Monoclinic Ga3BN2As2 from first principles

The starting structure is that of GaN (P6_3mc), with 1/2 of the N replaced by As and 1/4 of the Ga replaced by B in one ordered arrangement.

Structure relaxed by r2SCAN in our DFT code. Relaxed separately: the hybrid HSE06 (our DFT code), PBEsol (our DFT code) and the machine-learned potential PET-MAD-S 1.6.

Computing times, on virtual CPUs of a shared AMD EPYC server
Method | k-points | One run
r2SCAN (our DFT code) | 11×7×11 | 3.5 min on 1 CPU
PBEsol (our DFT code) | 11×7×11 | 2 min on 1 CPU
r2SCAN (our DFT code, second run) | 11×7×11 | 2.5 min on 1 CPU
OFR2 (VASP) | 11×7×11 | not given
HSE06 (our DFT code) | 9×6×9 | 89 s on 8 CPUs
PET-MAD-S 1.6 | n/a | under 1 s on 1 CPU
One run is the wall time to compute the 8-atom cell from scratch, at fixed geometry with those k-points, plus any analysis of its bands, orbitals and charges, which differs between methods.

HSE06 tends to make a metal's bands too wide and its moments too large, so a GGA is often nearer to measurement. The density of states is a broadened average over interpolated bands, and can be 20% or more from the value at the Fermi level itself.

The crystal is monoclinic (Cm). Its primitive cell in JSON:
{"lattice_angstrom": [[0.0, 3.4495, 0.0], [-2.7798, 0.0, 5.2741], [6.3913, -1.7247, 0.047]], "species": ["B", "N", "N", "Ga", "Ga", "Ga", "As", "As"], "fractional": [[0.7445, 0.1233, 0.4891], [0.7002, 0.327, 0.4004], [0.4284, 0.7612, 0.8567], [0.9844, 0.6901, 0.9688], [0.255, 0.5549, 0.5101], [0.5163, 0.1381, 0.0326], [0.9295, 0.2606, 0.859], [0.1917, 0.8948, 0.3833]]}

Property | r2SCAN | HSE06 | PBEsol | PET-MAD-S 1.6
Formation energy (eV/atom) | −0.221 | −0.171 | −0.167 | −0.215
Volume per atom (Å³) | 14.59 | 14.57 | 14.51 | 14.60
Bulk modulus (GPa) | n/a | n/a | 118 | 116
Density of states at E_F (states/eV per atom) | 0.05 | 0.02 | 0.08 | n/a
Shear modulus (GPa) | n/a | n/a | 67 | 67
Debye temperature from elasticity (K) | n/a | n/a | 465 | 465
Highest phonon at Γ (cm⁻¹) | 811 | n/a | 825 | 777

It has no band gap in r2SCAN. It has none in HSE06 either.

At 0 K, r2SCAN finds no imaginary vibration at the zone centre.